Relaxed structures: SrBiSbO6

Films of SrBiSbO6 with (11-20) faces were cut to different thicknesses. Each has the bulk's composition, and bare surfaces. The in-plane lattice was held at the bulk's, and all atoms relaxed.

The (11-20) surface of SrBiSbO6 (P312), 5.4 Å film, relaxed in PBEsol:
18
Lattice="5.3512 0 0 0 9.4202 0 0 0 17.8672" pbc="T T F"
O 0.989 2.87 6.524
O 1.05 6.618 6.75
Sr 4.979 4.774 7.138
O 2.999 9.321 7.116
Bi 1.867 1.569 7.688
Sb 1.921 7.826 7.85
O 3.592 2.807 8.061
O 3.58 6.688 8.113
O 0.616 9.338 8.235
O 4.735 4.628 9.632
O 1.771 1.978 9.754
O 1.759 7.517 9.806
Sb 3.43 3.116 10.017
Bi 3.484 6.279 10.179
Sr 0.372 0.063 10.729
O 2.352 4.611 10.752
O 4.301 1.908 11.117
O 4.362 7.581 11.343

The (11-20) surface of SrBiSbO6 (P312), 8.2 Å film, relaxed in PBEsol:
27
Lattice="5.3512 0 0 0 9.4202 0 0 0 20.5866" pbc="T T F"
O 1.378 3.009 6.53
O 1.464 6.48 6.607
O 1.054 9.351 7.117
Bi 2.266 1.592 7.549
Sb 2.237 7.834 7.615
Sr 0.061 4.763 7.651
O 3.574 9.336 7.865
O 3.659 6.589 8.449
O 3.661 2.939 8.541
O 1.392 7.67 9.391
O 1.45 1.77 9.467
O 1.47 4.623 9.718
Sr 0 0.022 10.293
Sb 2.676 3.105 10.293
Bi 2.676 6.263 10.293
O 3.881 4.623 10.868
O 3.901 1.77 11.119
O 3.959 7.67 11.195
O 1.69 2.939 12.046
O 1.692 6.589 12.138
O 1.778 9.336 12.722
Sr 5.29 4.763 12.936
Bi 3.085 1.592 13.037
Sb 3.114 7.834 12.971
O 4.297 9.351 13.47
O 3.888 6.48 13.98
O 3.973 3.009 14.057

The (11-20) surface of SrBiSbO6 (P312), 10.9 Å film, relaxed in PBEsol:
36
Lattice="5.3512 0 0 0 9.4202 0 0 0 23.3059" pbc="T T F"
O 1.042 3.001 6.501
O 1.256 6.453 6.673
O 0.681 9.314 7.379
Bi 1.928 1.602 7.535
Sb 1.982 7.818 7.69
O 3.27 9.367 7.657
Sr 5.172 4.771 7.777
O 3.479 2.805 8.452
O 3.557 6.776 8.492
O 1.209 1.831 9.482
O 1.239 7.639 9.506
O 1.425 4.67 9.623
Sr 4.872 9.397 9.762
Sb 2.561 3.125 10.222
Bi 2.625 6.266 10.352
O 3.874 4.598 10.641
O 3.655 1.671 11.065
O 3.712 7.808 11.297
O 1.639 3.098 12.009
O 1.696 6.381 12.241
O 1.478 9.308 12.665
Bi 2.726 1.556 12.954
Sb 2.79 7.835 13.084
Sr 0.479 4.687 13.544
O 3.926 9.381 13.683
O 4.112 2.929 13.8
O 4.142 6.541 13.824
O 1.794 2.066 14.814
O 1.872 7.515 14.854
Sr 0.179 0.061 15.529
Sb 3.369 3.108 15.616
O 2.081 4.656 15.649
Bi 3.423 6.312 15.771
O 4.671 4.603 15.927
O 4.095 1.743 16.633
O 4.309 7.711 16.805
